Relaxed structures: NaCuO2

One point defect at a time was put into NaCuO2: O vacancy; Na interstitial. The perfect cell has 32 atoms. Its lattice was held, and the atoms relaxed.

NaCuO2 (Cmcm), relaxed in PBEsol (VASP):
{"group": "Cmcm", "cell": {"a": 3.647, "b": 10.807, "c": 5.345}, "sites": [["Cu", "4c", 0, 0.0033, 0.25], ["Na", "4c", 0, 0.2904, 0.25], ["O", "8f", 0, 0.1144, 0.5064]]}

A neutral O vacancy in NaCuO2 (Cmcm), 32-atom cell, relaxed in PBEsol (VASP):
31
Lattice="-5.4712 -5.4034 0 -1.8237 5.4034 -5.3454 1.8237 -5.4034 -5.3454" pbc="T T T"
Cu -5.471 -5.349 -9.387
Na -1.743 -2.276 -9.425
O -0.061 -1.22 -8.085
O -5.463 -4.138 -8.017
O -1.858 -4.221 -7.945
Na -0.026 -3.159 -6.722
Cu -3.637 0 -6.681
Cu -0.044 -0.019 -6.718
Na -1.829 2.28 -6.691
Cu -1.823 -5.483 -6.605
Na -3.638 -3.226 -6.564
O -3.636 -9.565 -5.421
O -5.503 -4.159 -5.408
O -1.802 -4.141 -5.391
O -0.05 -1.225 -5.354
O -3.65 -1.269 -5.348
O -3.646 1.266 -5.294
O -1.794 4.181 -5.339
O -1.817 -6.667 -5.163
Na -3.737 -7.681 -4.147
Cu -5.473 -5.362 -4.043
Na -5.451 -2.254 -4.014
Na -1.85 -2.26 -4.007
Cu -3.66 -0.003 -4
Cu -1.808 -5.308 -3.912
O -5.451 -4.165 -2.672
O -3.656 -1.263 -2.666
O 0.065 -1.233 -2.743
O -1.803 -4.148 -2.583
Cu -5.434 -5.434 -1.372
Na -3.617 -3.121 -1.283

A neutral Na interstitial in NaCuO2 (Cmcm), 32-atom cell, spin-polarized, relaxed in PBEsol (VASP):
33
Lattice="-5.4712 -5.4034 0 -1.8237 5.4034 -5.3454 1.8237 -5.4034 -5.3454" pbc="T T T"
Cu -5.51 -5.279 -9.356
Na -1.778 -2.296 -9.381
O -3.524 -1.309 -8.053
O -1.884 -4.21 -7.997
O -5.536 -4.093 -7.968
O 0.036 -1.192 -8.045
Na -3.678 -7.387 -6.682
Cu -1.815 -5.473 -6.682
Na -3.67 -3.191 -6.682
Na -0.394 -3.122 -6.682
Cu -3.467 -0.106 -6.682
Cu -0.087 0.035 -6.682
Na -1.825 2.349 -6.682
O -3.713 -9.431 -5.379
O -1.884 -4.21 -5.366
O -5.536 -4.093 -5.395
O -3.494 1.176 -5.374
O -1.879 -6.719 -5.335
O -3.524 -1.309 -5.31
O 0.036 -1.192 -5.319
O -1.868 4.264 -5.332
Na -5.492 -2.195 -4.213
Cu -1.779 -5.432 -4.013
Cu -5.51 -5.279 -4.008
Na -1.778 -2.296 -3.983
Cu -3.603 -0.029 -4.005
Na -3.668 -7.599 -3.805
O -3.703 -1.315 -2.683
O -0.044 -1.139 -2.686
O -1.67 -4.228 -2.644
O -5.536 -4.027 -2.639
Na -3.336 -3.308 -1.336
Cu -0.073 0.087 -1.336
